Relaxed structures: InN

In InN, one In atom in 18 was replaced by Rh or Hf. All runs used one cell of 36 atoms, in which the atoms and the lattice relaxed.

InN (P63mc), relaxed in r2SCAN+SOC:
{"group": "P6_3mc", "cell": {"a": 3.547, "c": 5.721}, "sites": [["In", "2b", "1/3", "2/3", 0.4978], ["N", "2b", "1/3", "2/3", 0.8772]]}

Rh substituting for In in InN (P63mc), 1 in 18, relaxed in r2SCAN:
{"group": "R3m", "cell": {"a": 10.631, "c": 17.125}, "sites": [["In", "3a", 0, 0, 0.2217], ["In", "3a", 0, 0, 0.5553], ["In", "9b", 0.2208, 0.1104, 0.7225], ["In", "9b", 0.2217, 0.1108, 0.3888], ["In", "9b", 0.2219, 0.1109, 0.0527], ["In", "18c", 0.0014, 0.3339, 0.8885], ["N", "3a", 0, 0, 0.0031], ["N", "3a", 0, 0, 0.3478], ["N", "3a", 0, 0, 0.6816], ["N", "9b", 0.2079, 0.104, 0.852], ["N", "9b", 0.2216, 0.1108, 0.1795], ["N", "9b", 0.2221, 0.1111, 0.5152], ["N", "18c", 0.0001, 0.3343, 0.0152], ["Rh", "3a", 0, 0, 0.8865]]}

Rh substituting for In in InN (P63mc), 1 in 18, relaxed in PBEsol:
{"group": "R3m", "cell": {"a": 10.593, "c": 17.109}, "sites": [["In", "3a", 0, 0, 0.2218], ["In", "3a", 0, 0, 0.5553], ["In", "9b", 0.2207, 0.1103, 0.7225], ["In", "9b", 0.2215, 0.1107, 0.0529], ["In", "9b", 0.2217, 0.1109, 0.3888], ["In", "18c", 0.0013, 0.3337, 0.8887], ["N", "3a", 0, 0, 0.002], ["N", "3a", 0, 0, 0.3477], ["N", "3a", 0, 0, 0.6813], ["N", "9b", 0.2053, 0.1026, 0.8521], ["N", "9b", 0.2218, 0.1109, 0.1795], ["N", "9b", 0.2221, 0.111, 0.515], ["N", "18c", 0, 0.3342, 0.0151], ["Rh", "3a", 0, 0, 0.8862]]}

Rh substituting for In in InN (P63mc), 1 in 18, relaxed in r2SCAN+SOC:
{"group": "R3m", "cell": {"a": 10.628, "c": 17.121}, "sites": [["In", "3a", 0, 0, 0.2217], ["In", "3a", 0, 0, 0.5553], ["In", "9b", 0.2208, 0.1104, 0.7225], ["In", "9b", 0.2217, 0.1108, 0.3888], ["In", "9b", 0.2218, 0.1109, 0.0527], ["In", "18c", 0.0014, 0.3339, 0.8886], ["N", "3a", 0, 0, 0.003], ["N", "3a", 0, 0, 0.3478], ["N", "3a", 0, 0, 0.6816], ["N", "9b", 0.2082, 0.1041, 0.852], ["N", "9b", 0.2216, 0.1108, 0.1795], ["N", "9b", 0.2221, 0.1111, 0.5152], ["N", "18c", 0.0001, 0.3343, 0.0152], ["Rh", "3a", 0, 0, 0.8863]]}

Hf substituting for In in InN (P63mc), 1 in 18, relaxed in r2SCAN:
{"group": "R3m", "cell": {"a": 10.651, "c": 17.189}, "sites": [["Hf", "3a", 0, 0, 0.8876], ["In", "3a", 0, 0, 0.222], ["In", "3a", 0, 0, 0.5557], ["In", "9b", 0.2216, 0.1108, 0.3883], ["In", "9b", 0.2218, 0.4437, 0.7213], ["In", "9b", 0.222, 0.444, 0.3878], ["In", "18c", 0.0007, 0.3324, 0.2217], ["N", "3a", 0, 0, 0.0075], ["N", "3a", 0, 0, 0.3479], ["N", "3a", 0, 0, 0.6824], ["N", "9b", 0.2132, 0.1066, 0.8501], ["N", "9b", 0.2217, 0.1109, 0.1804], ["N", "9b", 0.2219, 0.1109, 0.5148], ["N", "18c", 0.0001, 0.3335, 0.0147]]}

Hf substituting for In in InN (P63mc), 1 in 18, relaxed in PBEsol:
{"group": "R3m", "cell": {"a": 10.617, "c": 17.157}, "sites": [["Hf", "3a", 0, 0, 0.8877], ["In", "3a", 0, 0, 0.222], ["In", "3a", 0, 0, 0.5558], ["In", "9b", 0.2216, 0.1108, 0.3884], ["In", "9b", 0.2219, 0.4437, 0.7213], ["In", "9b", 0.222, 0.444, 0.3879], ["In", "18c", 0.0007, 0.3324, 0.2218], ["N", "3a", 0, 0, 0.0075], ["N", "3a", 0, 0, 0.3478], ["N", "3a", 0, 0, 0.6823], ["N", "9b", 0.2132, 0.1066, 0.85], ["N", "9b", 0.2217, 0.1109, 0.1803], ["N", "9b", 0.2219, 0.1109, 0.5147], ["N", "18c", 0, 0.3332, 0.348]]}

Hf substituting for In in InN (P63mc), 1 in 18, relaxed in r2SCAN+SOC:
{"group": "R3m", "cell": {"a": 10.648, "c": 17.186}, "sites": [["Hf", "3a", 0, 0, 0.8876], ["In", "3a", 0, 0, 0.222], ["In", "3a", 0, 0, 0.5557], ["In", "9b", 0.2216, 0.1108, 0.3884], ["In", "9b", 0.2218, 0.4437, 0.7212], ["In", "9b", 0.222, 0.444, 0.3878], ["In", "18c", 0.0007, 0.3324, 0.2217], ["N", "3a", 0, 0, 0.0075], ["N", "3a", 0, 0, 0.3479], ["N", "3a", 0, 0, 0.6824], ["N", "9b", 0.2131, 0.1065, 0.8501], ["N", "9b", 0.2217, 0.1109, 0.1804], ["N", "9b", 0.2219, 0.1109, 0.5148], ["N", "18c", 0, 0.3332, 0.3481]]}
